Relaxed structures: EuSeO3Cl

In EuSeO3Cl, one Se atom in 4 was replaced by Cr or Ga. All runs used one cell of 24 atoms, in which the atoms and the lattice relaxed.

Cr substituting for Se in EuSeO3Cl (Pnma), 1 in 4, spin-polarized, relaxed in PBEsol:
24
Lattice="0 -7.1507 0 -7.5078 0 0.1185 0.1434 0 -8.8364" pbc="T T T"
Eu -0.549 -1.788 -8.525
O -0.987 -6.634 -8.366
O -0.987 -4.092 -8.366
Cr -1.974 -5.363 -8.035
Cl -3.064 -1.788 -7.167
O -5.76 -5.363 -6.962
O -2.437 -5.363 -6.487
Cl -7.008 -1.788 -5.881
Se -5.908 -5.363 -5.285
O -4.821 -6.61 -4.791
O -4.821 -4.116 -4.791
Eu -4.468 -1.788 -4.74
Eu -2.834 -5.363 -4.203
O -2.586 -3.057 -3.828
O -2.586 -0.518 -3.828
Se -1.536 -1.788 -3.287
Cl -0.437 -5.363 -2.775
O -5.485 -1.788 -2.691
O -1.837 -1.788 -1.626
Se -5.262 -1.788 -1.03
Cl -3.702 -5.363 -0.717
O -6.332 -3.06 -0.511
O -6.332 -0.515 -0.511
Eu -6.661 -5.363 -0.212

Cr substituting for Se in EuSeO3Cl (Pnma), 1 in 4, spin-polarized, relaxed in r2SCAN:
24
Lattice="0 -7.1578 0 -7.4749 0 0.1124 0.1344 0 -8.9117" pbc="T T T"
Eu -0.593 -1.789 -8.595
O -0.984 -6.63 -8.414
O -0.984 -4.107 -8.414
Cr -2.008 -5.368 -8.053
Cl -3.112 -1.789 -7.215
O -5.609 -5.368 -7.066
O -2.369 -5.368 -6.482
Cl -7.01 -1.789 -5.957
Se -5.874 -5.368 -5.41
O -4.83 -6.613 -4.856
O -4.83 -4.124 -4.856
Eu -4.482 -1.789 -4.768
Eu -2.837 -5.368 -4.148
O -2.585 -3.051 -3.831
O -2.585 -0.527 -3.831
Se -1.541 -1.789 -3.289
Cl -0.35 -5.368 -2.834
O -5.501 -1.789 -2.724
O -1.854 -1.789 -1.643
Se -5.253 -1.789 -1.072
Cl -3.648 -5.368 -0.832
O -6.306 -3.052 -0.546
O -6.306 -0.527 -0.546
Eu -6.634 -5.368 -0.211

Ga substituting for Se in EuSeO3Cl (Pnma), 1 in 4, spin-polarized, relaxed in PBEsol:
24
Lattice="0 -7.0268 0 -7.4075 0 0.1355 0.165 0 -8.8223" pbc="T T T"
Eu -0.569 -1.757 -8.486
O -0.803 -6.584 -8.355
O -0.803 -3.956 -8.355
Ga -2.029 -5.27 -7.916
Cl -3.093 -1.757 -7.185
O -5.49 -5.27 -6.998
O -2.42 -5.27 -6.178
Cl -6.937 -1.757 -5.82
Se -5.842 -5.27 -5.356
O -4.813 -6.512 -4.741
O -4.813 -4.028 -4.741
Eu -4.406 -1.757 -4.745
Eu -2.817 -5.27 -4.146
O -2.547 -3.004 -3.818
O -2.547 -0.509 -3.818
Se -1.486 -1.757 -3.259
Cl -0.318 -5.27 -2.881
O -5.374 -1.757 -2.728
O -1.836 -1.757 -1.614
Se -5.146 -1.757 -1.054
Cl -3.712 -5.27 -0.788
O -6.215 -3.007 -0.544
O -6.215 -0.507 -0.544
Eu -6.68 -5.27 -0.172

Ga substituting for Se in EuSeO3Cl (Pnma), 1 in 4, spin-polarized, relaxed in r2SCAN:
24
Lattice="0 -7.0411 0 -7.4923 0 0.1793 0.218 0 -8.8849" pbc="T T T"
Eu -0.603 -1.76 -8.531
O -0.744 -6.602 -8.404
O -0.744 -3.959 -8.404
Ga -1.945 -5.281 -7.959
Cl -3.137 -1.76 -7.231
O -5.471 -5.281 -7.004
O -2.341 -5.281 -6.217
Cl -7.01 -1.76 -5.805
Se -5.851 -5.281 -5.373
O -4.835 -6.519 -4.76
O -4.835 -4.043 -4.76
Eu -4.477 -1.76 -4.76
Eu -2.771 -5.281 -4.174
O -2.566 -3.007 -3.847
O -2.566 -0.514 -3.847
Se -1.522 -1.76 -3.276
Cl -0.268 -5.281 -2.863
O -5.415 -1.76 -2.69
O -1.888 -1.76 -1.648
Se -5.262 -1.76 -1.025
Cl -3.722 -5.281 -0.747
O -6.299 -3.009 -0.518
O -6.299 -0.512 -0.518
Eu -6.72 -5.281 -0.108
